Relaxed structures: CsPbClI2

Hydrostatic pressure was applied to CsPbClI2. The atoms and the lattice relaxed at each pressure.

CsPbClI2 (Pmmm), at 1 GPa, relaxed in PBE (Quantum ESPRESSO):
{"group": "Pmmm", "cell": {"a": 4.56, "b": 5.59, "c": 8.431}, "sites": [["Cl", "1f", 0.5, 0.5, 0], ["Cs", "1h", 0.5, 0.5, 0.5], ["I", "2q", 0, 0, 0.2746], ["Pb", "1b", 0.5, 0, 0]]}

CsPbClI2 (Pmmm), at 2 GPa, relaxed in PBE (Quantum ESPRESSO):
{"group": "Pmmm", "cell": {"a": 4.443, "b": 5.534, "c": 8.336}, "sites": [["Cl", "1f", 0.5, 0.5, 0], ["Cs", "1h", 0.5, 0.5, 0.5], ["I", "2q", 0, 0, 0.2783], ["Pb", "1b", 0.5, 0, 0]]}

CsPbClI2 (Pmmm), at 3 GPa, relaxed in PBE (Quantum ESPRESSO):
{"group": "Pmmm", "cell": {"a": 4.342, "b": 5.486, "c": 8.269}, "sites": [["Cl", "1f", 0.5, 0.5, 0], ["Cs", "1h", 0.5, 0.5, 0.5], ["I", "2q", 0, 0, 0.2813], ["Pb", "1b", 0.5, 0, 0]]}

CsPbClI2 (Pmmm), at 4 GPa, relaxed in PBE (Quantum ESPRESSO):
{"group": "Pmmm", "cell": {"a": 4.255, "b": 5.446, "c": 8.218}, "sites": [["Cl", "1f", 0.5, 0.5, 0], ["Cs", "1h", 0.5, 0.5, 0.5], ["I", "2q", 0, 0, 0.2836], ["Pb", "1b", 0.5, 0, 0]]}
